Computed properties of MgScYO4 (Aem2)

MgScYO4 was derived from MgLaYO4 (Aem2; itself made from MgLa2O4 by substitution) by replacing La by Sc.

PBE: plane-wave DFT, gave the structure
HSE06: hybrid DFT, at the PBE geometry
MACE-MPA-0+D3(BJ): machine-learned potential, relaxed for itself

Computing times, on virtual CPUs of a shared Intel Xeon (Granite Rapids) server
Method | k-points | One run
PBE | 5×5×5 | 97 s on 1 CPU
r2SCAN | 5×5×5 | 50 s on 1 CPU
HSE06 | 3×3×3 | 2.3 min on 2 CPUs
MACE-MPA-0+D3(BJ) | n/a | 1.2 s on 1 CPU
One run is the wall time to compute the 14-atom cell from scratch, at fixed geometry with those k-points, plus any analysis of its bands, orbitals and charges, which differs between methods.

A machine-learned potential finds that this structure, once disturbed, distorts and gains at least 113 meV per atom.

The crystal is orthorhombic (Aem2). Its primitive cell in POSCAR format:
MgScYO4
1.0
5.4581 0 0
0 2.7548 5.7279
0 -2.7548 5.7279
O Mg Y Sc
8 2 2 2
Direct
0 0.3057 0.3057
0.8635 0.3104 0.8104
0.398 0.1766 0.6766
0 0.8057 0.8057
0.5 0.2033 0.2033
0.602 0.6766 0.1766
0.1365 0.8104 0.3104
0.5 0.7033 0.7033
0.258 0.0087 0.5087
0.742 0.5087 0.0087
0.2633 0.3494 0.8494
0.7367 0.8494 0.3494
0.7648 0.1459 0.6459
0.2352 0.6459 0.1459

Y has 4 O at 2.11 to 2.23 Å; Mg has 6 O at 2.01 to 2.37 Å; Sc has 4 O at 1.96 to 2.15 Å.

Property | PBE | HSE06 | MACE-MPA-0+D3(BJ)
Band gap (eV) | 3.64 | 5.25 | n/a
Formation energy (eV/atom) | −3.104 | n/a | −3.343
Volume per atom (Å³) | 12.30 | n/a | 11.94
Highest TO phonon at Γ (cm⁻¹) | 641 | n/a | 661

In PBE the gap is nearly direct; the valence edge is mainly O p; the conduction edge is mainly Sc d and Y d.

At 0 K, PBE finds it unstable, with imaginary vibration at the zone centre (down to 180i cm⁻¹).